YSc6InN8 (Cmmm)

The starting structure is that of YSc3N4 (I4/mmm), with 1/2 of the Y replaced by In in one ordered arrangement.

PBE: plane-wave DFT (VASP), gave the structure
HSE06: hybrid DFT (VASP), at the PBE geometry
PET-OMAD-S: machine-learned potential, relaxed for itself

Computing times, on virtual CPUs of a shared server
Method | k-points | One run
PBE (VASP) | 5×5×4 | 2.8 min on 6 CPUs
r2SCAN (VASP) | 5×5×4 | 13 min on 4 CPUs
HSE06 (VASP) | 3×3×3 | 17 min on 16 CPUs
PET-OMAD-S | n/a | under 1 s on 1 CPU
One run is the wall time to compute the 16-atom cell from scratch, at fixed geometry with those k-points, plus any analysis of its bands, orbitals and charges, which differs between methods.

The crystal is orthorhombic (Cmmm). Its primitive cell in POSCAR format:
YSc6InN8
1.0
-5.6378 -0.0002 0
1.9013 -5.3075 0
0 0 6.4943
N Sc Y In
8 6 1 1
Direct
0.2506 0.2506 0.2502
0.258 0.742 0
0.7494 0.7494 0.2502
0.742 0.258 0
0.7494 0.7494 0.7498
0.761 0.239 0.5
0.2506 0.2506 0.7498
0.239 0.761 0.5
0.5 0 0.2525
0.5 0.5 0
0 0.5 0.2525
0 0.5 0.7475
0 0 0.5
0.5 0 0.7475
0 0 0
0.5 0.5 0.5

Y has 6 N at 2.30 to 2.38 Å; Sc has 6 N at 2.20 to 2.31 Å; In has 6 N at 2.29 to 2.41 Å.

Property | Method and value
Band gap (eV) | PBE gives 0.45, HSE06 gives 1.48
Formation energy (eV/atom) | PBE gives −1.571, PET-OMAD-S gives −1.748
Volume per atom (Å³) | PBE gives 12.15, PET-OMAD-S gives 11.73
Bulk modulus (GPa) | PET-OMAD-S gives 192
Harmonic-mean electron mass (m_e) | PBE gives 0.268
Harmonic-mean hole mass (m_e) | PBE gives 0.40

In PBE the gap is direct; the valence edge is mainly N p; the conduction edge is mainly Sc d. PBE in the program GPAW has no result, as it didn't converge within the allowed steps.

At 0 K, PET-OMAD-S finds no imaginary vibration at the zone centre.